Relaxed structures: Sn2Bi2Te5

In Sn2Bi2Te5, a fraction x of the Te atoms was replaced by S. Every composition used one cell of 9 atoms with 5 of these sites, and the atoms and the lattice relaxed.

Sn2Bi2Te5 (Cm), relaxed in AM05 (VASP):
{"group": "Cm", "cell": {"a": 13.977, "b": 6.276, "c": 9.887, "beta": 134.93}, "sites": [["Bi", "2a", 0.1934, 0.5, 0.8061], ["Bi", "2a", 0.3156, 0, 0.2154], ["Sn", "2a", 0.0953, 0, 0.3772], ["Sn", "2a", 0.4862, 0, 0.9858], ["Te", "2a", 0.0005, 0, 0.9986], ["Te", "2a", 0.1035, 0.5, 0.4031], ["Te", "2a", 0.1998, 0, 0.8049], ["Te", "2a", 0.3039, 0.5, 0.2043], ["Te", "2a", 0.4018, 0, 0.6048]]}

Sn2Bi2Te5 (Cm), relaxed in N12 (VASP):
{"group": "Cm", "cell": {"a": 14.066, "b": 6.293, "c": 9.939, "beta": 134.62}, "sites": [["Bi", "2a", 0.1864, 0.5, 0.8007], ["Bi", "2a", 0.3176, 0, 0.2174], ["Sn", "2a", 0.0874, 0, 0.3651], ["Sn", "2a", 0.4848, 0, 0.9848], ["Te", "2a", 0.0037, 0, 0.0021], ["Te", "2a", 0.1013, 0.5, 0.4026], ["Te", "2a", 0.2073, 0, 0.8157], ["Te", "2a", 0.306, 0.5, 0.2016], ["Te", "2a", 0.4055, 0, 0.6099]]}

Sn2Bi2Te5 (Cm), relaxed in HISS (our DFT code):
{"group": "Cm", "cell": {"a": 14.115, "b": 6.264, "c": 9.966, "beta": 134.06}, "sites": [["Bi", "2a", 0.1766, 0.5, 0.7827], ["Bi", "2a", 0.3074, 0, 0.2042], ["Sn", "2a", 0.0848, 0, 0.3702], ["Sn", "2a", 0.4895, 0, 0.9796], ["Te", "2a", 0.0116, 0, 0.0154], ["Te", "2a", 0.0991, 0.5, 0.4085], ["Te", "2a", 0.215, 0, 0.8213], ["Te", "2a", 0.3084, 0.5, 0.2046], ["Te", "2a", 0.4076, 0, 0.6135]]}

Sn2Bi2Te4S (Cm), unstable to distortion according to a learned potential, relaxed in PBEsol (our DFT code):
{"group": "Cm", "cell": {"a": 13.734, "b": 6.129, "c": 9.691, "beta": 134.58}, "sites": [["Bi", "2a", 0.0959, 0, 0.781], ["Bi", "2a", 0.3773, 0.5, 0.1875], ["S", "2a", 0.1226, 0.5, 0.8182], ["Sn", "2a", 0.2105, 0.5, 0.6393], ["Sn", "2a", 0.4985, 0, 0.9966], ["Te", "2a", 0.0077, 0, 0.0058], ["Te", "2a", 0.1967, 0, 0.5843], ["Te", "2a", 0.2935, 0.5, 0.3982], ["Te", "2a", 0.3974, 0, 0.1891]]}

Sn2Bi2Te4S (Cm), unstable to distortion according to a learned potential, relaxed in LDA (CP2K):
{"group": "Cm", "cell": {"a": 13.641, "b": 6.102, "c": 9.659, "beta": 134.58}, "sites": [["Bi", "2a", 0.0965, 0, 0.7808], ["Bi", "2a", 0.378, 0.5, 0.1898], ["S", "2a", 0.1223, 0.5, 0.8166], ["Sn", "2a", 0.2117, 0.5, 0.6437], ["Sn", "2a", 0.4975, 0, 0.9985], ["Te", "2a", 0.0077, 0, 0.0042], ["Te", "2a", 0.1981, 0, 0.5835], ["Te", "2a", 0.2917, 0.5, 0.3953], ["Te", "2a", 0.3966, 0, 0.1876]]}

Sn2Bi2Te2S3 (Cm), unstable to distortion according to a learned potential, relaxed in PBEsol (our DFT code):
{"group": "Cm", "cell": {"a": 13.336, "b": 5.865, "c": 9.418, "beta": 133.91}, "sites": [["Bi", "2a", 0.1947, 0.5, 0.6122], ["Bi", "2a", 0.2845, 0, 0.386], ["S", "2a", 0.0163, 0, 0.9973], ["S", "2a", 0.067, 0.5, 0.7593], ["S", "2a", 0.2231, 0, 0.6331], ["Sn", "2a", 0.1021, 0, 0.8148], ["Sn", "2a", 0.4897, 0, 0.9687], ["Te", "2a", 0.3084, 0.5, 0.412], ["Te", "2a", 0.4144, 0, 0.2165]]}

Sn2Bi2Te2S3 (Cm), unstable to distortion according to a learned potential, relaxed in AM05 (VASP):
{"group": "Cm", "cell": {"a": 13.48, "b": 5.879, "c": 9.499, "beta": 134.1}, "sites": [["Bi", "2a", 0.1929, 0.5, 0.6115], ["Bi", "2a", 0.2871, 0, 0.3838], ["S", "2a", 0.0193, 0, 0.9977], ["S", "2a", 0.0645, 0.5, 0.7576], ["S", "2a", 0.2256, 0, 0.6346], ["Sn", "2a", 0.101, 0, 0.8143], ["Sn", "2a", 0.4886, 0, 0.964], ["Te", "2a", 0.3057, 0.5, 0.4188], ["Te", "2a", 0.4152, 0, 0.2176]]}

Sn2Bi2Te2S3 (Cm), unstable to distortion according to a learned potential, relaxed in N12 (VASP):
{"group": "Cm", "cell": {"a": 13.707, "b": 5.876, "c": 9.711, "beta": 134.54}, "sites": [["Bi", "2a", 0.1904, 0.5, 0.6116], ["Bi", "2a", 0.2898, 0, 0.3751], ["S", "2a", 0.0255, 0, 0.9976], ["S", "2a", 0.0581, 0.5, 0.7533], ["S", "2a", 0.2305, 0, 0.6388], ["Sn", "2a", 0.0974, 0, 0.8132], ["Sn", "2a", 0.4857, 0, 0.9492], ["Te", "2a", 0.3034, 0.5, 0.4354], ["Te", "2a", 0.4193, 0, 0.2258]]}

Sn2Bi2Te2S3 (Cm), unstable to distortion according to a learned potential, relaxed in r2SCAN+SOC (our DFT code):
{"group": "Cm", "cell": {"a": 13.706, "b": 5.925, "c": 9.674, "beta": 134.38}, "sites": [["Bi", "2a", 0.1898, 0.5, 0.6069], ["Bi", "2a", 0.2875, 0, 0.375], ["S", "2a", 0.0227, 0, 0.9985], ["S", "2a", 0.0657, 0.5, 0.7673], ["S", "2a", 0.2282, 0, 0.6399], ["Sn", "2a", 0.0999, 0, 0.8157], ["Sn", "2a", 0.4851, 0, 0.9528], ["Te", "2a", 0.3073, 0.5, 0.4282], ["Te", "2a", 0.4138, 0, 0.2155]]}

Sn2Bi2Te2S3 (Cm), unstable to distortion according to a learned potential, relaxed in HISS (our DFT code):
{"group": "Cm", "cell": {"a": 13.85, "b": 5.882, "c": 9.786, "beta": 134.73}, "sites": [["Bi", "2a", 0.1922, 0.5, 0.6091], ["Bi", "2a", 0.2953, 0, 0.3827], ["S", "2a", 0.0271, 0, 0.9958], ["S", "2a", 0.0548, 0.5, 0.7524], ["S", "2a", 0.2312, 0, 0.6348], ["Sn", "2a", 0.0943, 0, 0.8117], ["Sn", "2a", 0.4835, 0, 0.9463], ["Te", "2a", 0.3011, 0.5, 0.4345], ["Te", "2a", 0.4205, 0, 0.2327]]}

Sn2Bi2Te2S3 (Cm), unstable to distortion according to a learned potential, relaxed in LDA (CP2K):
{"group": "Cm", "cell": {"a": 13.273, "b": 5.837, "c": 9.348, "beta": 133.91}, "sites": [["Bi", "2a", 0.1947, 0.5, 0.6093], ["Bi", "2a", 0.2865, 0, 0.3888], ["S", "2a", 0.0165, 0, 0.9969], ["S", "2a", 0.0675, 0.5, 0.7623], ["S", "2a", 0.224, 0, 0.6362], ["Sn", "2a", 0.1008, 0, 0.8144], ["Sn", "2a", 0.4883, 0, 0.9677], ["Te", "2a", 0.3085, 0.5, 0.4099], ["Te", "2a", 0.4132, 0, 0.2144]]}

Sn2Bi2TeS4 (Cm), relaxed in PBEsol (our DFT code):
{"group": "Cm", "cell": {"a": 13.331, "b": 5.632, "c": 9.424, "beta": 134.77}, "sites": [["Bi", "2a", 0.1969, 0.5, 0.7874], ["Bi", "2a", 0.2948, 0, 0.1964], ["S", "2a", 0.0178, 0, 0.0416], ["S", "2a", 0.0717, 0.5, 0.3834], ["S", "2a", 0.2299, 0, 0.8231], ["S", "2a", 0.2983, 0.5, 0.1642], ["Sn", "2a", 0.0005, 0.5, 0.0157], ["Sn", "2a", 0.0843, 0, 0.3807], ["Te", "2a", 0.4059, 0, 0.6075]]}

Sn2Bi2TeS4 (Cm), relaxed in LDA (CP2K):
{"group": "Cm", "cell": {"a": 13.243, "b": 5.602, "c": 9.364, "beta": 134.72}, "sites": [["Bi", "2a", 0.1959, 0.5, 0.787], ["Bi", "2a", 0.2951, 0, 0.1982], ["S", "2a", 0.0186, 0, 0.0432], ["S", "2a", 0.0728, 0.5, 0.3826], ["S", "2a", 0.2308, 0, 0.8208], ["S", "2a", 0.2989, 0.5, 0.1654], ["Sn", "2a", 0.0834, 0, 0.3797], ["Sn", "2a", 0.4993, 0, 0.0151], ["Te", "2a", 0.4052, 0, 0.608]]}

Sn2Bi2S5 (Cm), relaxed in PBEsol (our DFT code):
{"group": "Cm", "cell": {"a": 12.837, "b": 5.646, "c": 9.067, "beta": 134.81}, "sites": [["Bi", "2a", 0.1844, 0.5, 0.7859], ["Bi", "2a", 0.304, 0, 0.2135], ["S", "2a", 0.0064, 0, 0.0181], ["S", "2a", 0.0861, 0.5, 0.3912], ["S", "2a", 0.2141, 0, 0.8204], ["S", "2a", 0.3054, 0.5, 0.1906], ["S", "2a", 0.4094, 0, 0.6078], ["Sn", "2a", 0.0987, 0, 0.388], ["Sn", "2a", 0.4914, 0, 0.9844]]}

Sn2Bi2S5 (Cm), relaxed in AM05 (VASP):
{"group": "Cm", "cell": {"a": 12.908, "b": 5.655, "c": 9.106, "beta": 134.75}, "sites": [["Bi", "2a", 0.1833, 0.5, 0.7853], ["Bi", "2a", 0.3047, 0, 0.2145], ["S", "2a", 0.0079, 0, 0.021], ["S", "2a", 0.0834, 0.5, 0.3897], ["S", "2a", 0.2171, 0, 0.8238], ["S", "2a", 0.3054, 0.5, 0.188], ["S", "2a", 0.4112, 0, 0.6086], ["Sn", "2a", 0.0964, 0, 0.3852], ["Sn", "2a", 0.4907, 0, 0.984]]}

Sn2Bi2S5 (Cm), relaxed in N12 (VASP):
{"group": "Cm", "cell": {"a": 13.063, "b": 5.657, "c": 9.159, "beta": 134.49}, "sites": [["Bi", "2a", 0.181, 0.5, 0.7834], ["Bi", "2a", 0.3075, 0, 0.2195], ["S", "2a", 0.0112, 0, 0.0269], ["S", "2a", 0.0759, 0.5, 0.3853], ["S", "2a", 0.2248, 0, 0.8346], ["S", "2a", 0.3072, 0.5, 0.1842], ["S", "2a", 0.42, 0, 0.6127], ["Sn", "2a", 0.0867, 0, 0.3731], ["Sn", "2a", 0.4858, 0, 0.9802]]}

Sn2Bi2S5 (Cm), relaxed in r2SCAN+SOC (our DFT code):
{"group": "Cm", "cell": {"a": 12.976, "b": 5.698, "c": 9.134, "beta": 134.12}, "sites": [["Bi", "2a", 0.1783, 0.5, 0.7801], ["Bi", "2a", 0.3051, 0, 0.215], ["S", "2a", 0.0105, 0, 0.0229], ["S", "2a", 0.0844, 0.5, 0.3891], ["S", "2a", 0.2209, 0, 0.8274], ["S", "2a", 0.3107, 0.5, 0.1935], ["S", "2a", 0.4132, 0, 0.6151], ["Sn", "2a", 0.09, 0, 0.3764], ["Sn", "2a", 0.4869, 0, 0.9804]]}

Sn2Bi2S5 (Cm), relaxed in LDA (CP2K):
{"group": "Cm", "cell": {"a": 12.721, "b": 5.618, "c": 8.989, "beta": 134.66}, "sites": [["Bi", "2a", 0.1838, 0.5, 0.7858], ["Bi", "2a", 0.3045, 0, 0.2131], ["S", "2a", 0.0071, 0, 0.019], ["S", "2a", 0.0881, 0.5, 0.3923], ["S", "2a", 0.2148, 0, 0.8187], ["S", "2a", 0.3053, 0.5, 0.1922], ["S", "2a", 0.4081, 0, 0.6094], ["Sn", "2a", 0.0974, 0, 0.3861], ["Sn", "2a", 0.4907, 0, 0.9833]]}
